Computed properties of VWO5 (Pmc21)

This crystal was modelled from TiWO5 (Pmc21; itself made from Ta2O5 by substitution) by replacing Ti by V.

PBEsol: plane-wave DFT (VASP), gave the structure
SevenNet-0: machine-learned potential, relaxed for itself

Computing times, on virtual CPUs of a shared server
Method | k-points | One run
PBEsol (VASP) | 9×6×3 | 2.8 min on 4 CPUs
HSEsol (VASP) | 5×3×2 | 11 min on 16 CPUs
SevenNet-0 | n/a | under 1 s on 1 CPU
One run is the wall time to compute the 14-atom cell from scratch, at fixed geometry with those k-points, plus any analysis of its bands, orbitals and charges, which differs between methods.

The density of states is a broadened average over interpolated bands, and can be 20% or more from the value at the Fermi level itself.

Orthorhombic, Pmc21 (No. 26), with a = 3.440 Å, b = 5.450 Å, c = 11.613 Å
O 2a (0, 0.034, 0.8855), 2a (0, 0.511, 0.1210), 2b (1/2, 0.143, 0.7271), 2b (1/2, 0.357, 0.2698), 2b (1/2, 0.245, 0.4987)
V 2b (1/2, 0.606, 0.1404)
W 2b (1/2, 0.094, 0.3574)

Formation energy (eV/atom): PBEsol gives −2.183
Volume per atom (Å³): PBEsol gives 15.55, SevenNet-0 gives 17.19
Density of states within 0.4 eV of E_F (states/eV per atom): PBEsol gives 0.33

It has no band gap in PBEsol, and the states at the Fermi level are mainly V d and W d.

At 0 K, SevenNet-0 finds it unstable, with imaginary vibration at the zone centre (down to 208i cm⁻¹).